Computed properties of CuBOSe (Cc)

This crystal was modelled from CuBSSe (Cc) by replacing S by O.

Method
We optimised the atoms and lattice with plane-wave PBEsol in VASP, keeping the symmetry. We then ran the hybrid HSE06 (VASP) and TASK (GPAW) on the result.

Computing times, on virtual CPUs of a shared AMD EPYC server
Method | k-points | One run
PBEsol (VASP) | 5×5×5 | not given
TASK (GPAW) | 5×5×5 | 2.5 min on 2 CPUs
HSE06 (VASP) | 3×3×3 | not given
One run is the wall time to compute the 8-atom cell from scratch, at fixed geometry with those k-points, plus any analysis of its bands, orbitals and charges, which differs between methods.

The cell's proportions changed by 61% as it relaxed. TASK is a meta-GGA for band gaps, whose exchange depends strongly on the kinetic energy density, with LDA correlation.

Structure
The crystal is monoclinic (Cc). Its primitive cell in JSON:
{"lattice_angstrom": [[3.3411, -4.241, 0.3486], [3.3411, 4.241, 0.3486], [-2.7798, 0.0, 3.2942]], "species": ["B", "B", "O", "O", "Cu", "Cu", "Se", "Se"], "fractional": [[0.6097, 0.452, 0.4853], [0.452, 0.6097, 0.9853], [0.6425, 0.5463, 0.2315], [0.5463, 0.6425, 0.7315], [0.9171, 0.0985, 0.0657], [0.0985, 0.9171, 0.5657], [0.9956, 0.3481, 0.7179], [0.3481, 0.9956, 0.2179]]}

Stability
At 0 K, PBEsol finds it unstable against strain.

Properties
Method | Band gap (eV) | Formation energy (eV/atom) | Volume per atom (Å³) | Harmonic-mean electron mass (m_e)
PBEsol | 0.76 | −0.813 | 12.70 | 0.216
HSE06 | 2.21 | n/a | n/a | n/a
TASK | 1.79 | n/a | n/a | 0.272

In PBEsol the gap is indirect; the valence edge is mainly Cu d and Se p; the conduction edge is mainly Se s and Cu s. PBEsol+U in our DFT code has no result, as its relaxation didn't settle in 14 steps. r2SCAN in our DFT code has no result, as its relaxation didn't settle in 14 steps. The cohesive energies that follow leave out zero-point motion and spin-orbit coupling. Auxiliary-field quantum Monte Carlo (AFQMC, in our DFT code with VASP) gives a cohesive energy of 4.65 ± 0.09 eV/atom at the PBEsol geometry, while PBEsol gives 5.07, r2SCAN gives 4.70, Hartree-Fock gives 2.80 and the RPA on Hartree-Fock's orbitals gives 4.21.